Relaxed structures: Cu2Ni3Sn2

Hydrostatic pressure was applied to Cu2Ni3Sn2. The atoms and the lattice relaxed at each pressure.

Cu2Ni3Sn2 (C2/m), relaxed in vdW-DF2 (SIESTA):
{"group": "C2/m", "cell": {"a": 12.051, "b": 4.199, "c": 5.094, "beta": 101.0}, "sites": [["Cu", "4i", 0.1964, 0, 0.8563], ["Ni", "2a", 0, 0, 0], ["Ni", "4i", 0.2154, 0, 0.3511], ["Sn", "4i", 0.0813, 0.5, 0.3037]]}

Cu2Ni3Sn2 (C2/m), at 3 GPa, relaxed in r2SCAN (VASP):
{"group": "C2/m", "cell": {"a": 11.255, "b": 4.0, "c": 4.853, "beta": 101.63}, "sites": [["Cu", "4i", 0.196, 0, 0.848], ["Ni", "2a", 0, 0, 0], ["Ni", "4i", 0.2149, 0, 0.345], ["Sn", "4i", 0.0803, 0.5, 0.3028]]}

Cu2Ni3Sn2 (C2/m), at 3 GPa, relaxed in PBEsol (GPAW):
{"group": "C2/m", "cell": {"a": 11.159, "b": 3.977, "c": 4.859, "beta": 102.63}, "sites": [["Cu", "4i", 0.1947, 0, 0.844], ["Ni", "2a", 0, 0, 0], ["Ni", "4i", 0.2151, 0, 0.3427], ["Sn", "4i", 0.0786, 0.5, 0.3042]]}

Cu2Ni3Sn2 (C2/m), at 3 GPa, relaxed in vdW-DF2 (SIESTA):
{"group": "C2/m", "cell": {"a": 11.846, "b": 4.152, "c": 5.045, "beta": 101.02}, "sites": [["Cu", "4i", 0.1948, 0, 0.8519], ["Ni", "2a", 0, 0, 0], ["Ni", "4i", 0.2159, 0, 0.3481], ["Sn", "4i", 0.0801, 0.5, 0.304]]}

Cu2Ni3Sn2 (C2/m), at 6 GPa, relaxed in r2SCAN (VASP):
{"group": "C2/m", "cell": {"a": 11.14, "b": 3.976, "c": 4.824, "beta": 101.7}, "sites": [["Cu", "4i", 0.195, 0, 0.8459], ["Ni", "2a", 0, 0, 0], ["Ni", "4i", 0.2152, 0, 0.3437], ["Sn", "4i", 0.0794, 0.5, 0.303]]}

Cu2Ni3Sn2 (C2/m), at 6 GPa, relaxed in PBEsol (GPAW):
{"group": "C2/m", "cell": {"a": 11.039, "b": 3.953, "c": 4.835, "beta": 102.78}, "sites": [["Cu", "4i", 0.1939, 0, 0.8419], ["Ni", "2a", 0, 0, 0], ["Ni", "4i", 0.2154, 0, 0.3414], ["Sn", "4i", 0.0776, 0.5, 0.3044]]}

Cu2Ni3Sn2 (C2/m), at 6 GPa, relaxed in vdW-DF2 (SIESTA):
{"group": "C2/m", "cell": {"a": 11.708, "b": 4.12, "c": 4.99, "beta": 101.28}, "sites": [["Cu", "4i", 0.1935, 0, 0.8479], ["Ni", "2a", 0, 0, 0], ["Ni", "4i", 0.2157, 0, 0.3458], ["Sn", "4i", 0.0793, 0.5, 0.3048]]}

Cu2Ni3Sn2 (C2/m), at 9 GPa, relaxed in r2SCAN (VASP):
{"group": "C2/m", "cell": {"a": 11.032, "b": 3.955, "c": 4.8, "beta": 101.79}, "sites": [["Cu", "4i", 0.1944, 0, 0.8445], ["Ni", "2a", 0, 0, 0], ["Ni", "4i", 0.2155, 0, 0.3428], ["Sn", "4i", 0.0786, 0.5, 0.303]]}

Cu2Ni3Sn2 (C2/m), at 9 GPa, relaxed in PBEsol (GPAW):
{"group": "C2/m", "cell": {"a": 10.927, "b": 3.933, "c": 4.816, "beta": 102.96}, "sites": [["Cu", "4i", 0.1932, 0, 0.84], ["Ni", "2a", 0, 0, 0], ["Ni", "4i", 0.2157, 0, 0.3401], ["Sn", "4i", 0.0766, 0.5, 0.3044]]}

Cu2Ni3Sn2 (C2/m), at 9 GPa, relaxed in vdW-DF2 (SIESTA):
{"group": "C2/m", "cell": {"a": 11.588, "b": 4.083, "c": 4.945, "beta": 101.14}, "sites": [["Cu", "4i", 0.1919, 0, 0.8444], ["Ni", "2a", 0, 0, 0], ["Ni", "4i", 0.2164, 0, 0.3431], ["Sn", "4i", 0.079, 0.5, 0.305]]}
